Crystal record: Zr3Ta3C4Ge2 (P3m1)

Zr3Ta3C4Ge2 was built from Sn3Si3C4Ge2 (P3m1; itself made from SiC by substitution) by replacing Si by Ta, then replacing Sn by Zr.

Method
VASP relaxed the cell in rev-vdW-DF2, with PBE PAW potentials (C, Ge_d, Zr_sv, Ta_pv), a 520 eV cutoff, Gaussian smearing of 0.1 eV.

Computing times, on virtual CPUs of a shared server
Method | k-points | One run
rev-vdW-DF2 (VASP) | 10×10×2 | 3.2 min on 8 CPUs
One run is the wall time to compute the 12-atom cell from scratch, at fixed geometry with those k-points, plus any analysis of its bands, orbitals and charges, which differs between methods.

A machine-learned potential finds that this structure, once disturbed, distorts and gains at least 753 meV per atom. The density of states is a broadened average over interpolated bands, and can be 20% or more from the value at the Fermi level itself. The formation energy's elemental references include diamond-cubic C.

Structure
data_Zr3Ta3C4Ge2
_symmetry_space_group_name_H-M 'P3m1'
_symmetry_Int_Tables_number 156
_cell_length_a 3.4
_cell_length_b 3.4
_cell_length_c 21.004
_cell_angle_alpha 90
_cell_angle_beta 90
_cell_angle_gamma 120
loop_
_atom_site_label
_atom_site_fract_x
_atom_site_fract_y
_atom_site_fract_z
C1 0 0 0.0048
C2 0.3333 0.6667 0.1351
C3 0 0 0.51
C4 0.6667 0.3333 0.8547
Ta1 0 0 0.1022
Ta2 0 0 0.6049
Ta3 0.3333 0.6667 0.8257
Ge1 0.6667 0.3333 0.3407
Ge2 0.3333 0.6667 0.6989
Zr1 0.3333 0.6667 0.2364
Zr2 0.6667 0.3333 0.473
Zr3 0.6667 0.3333 0.9637

Properties
Formation energy (eV/atom): rev-vdW-DF2 gives −0.039
Volume per atom (Å³): rev-vdW-DF2 gives 17.52
Density of states within 0.4 eV of E_F (states/eV per atom): rev-vdW-DF2 gives 0.56

It has no band gap in rev-vdW-DF2, and the states at the Fermi level are mainly Ta d and Zr d.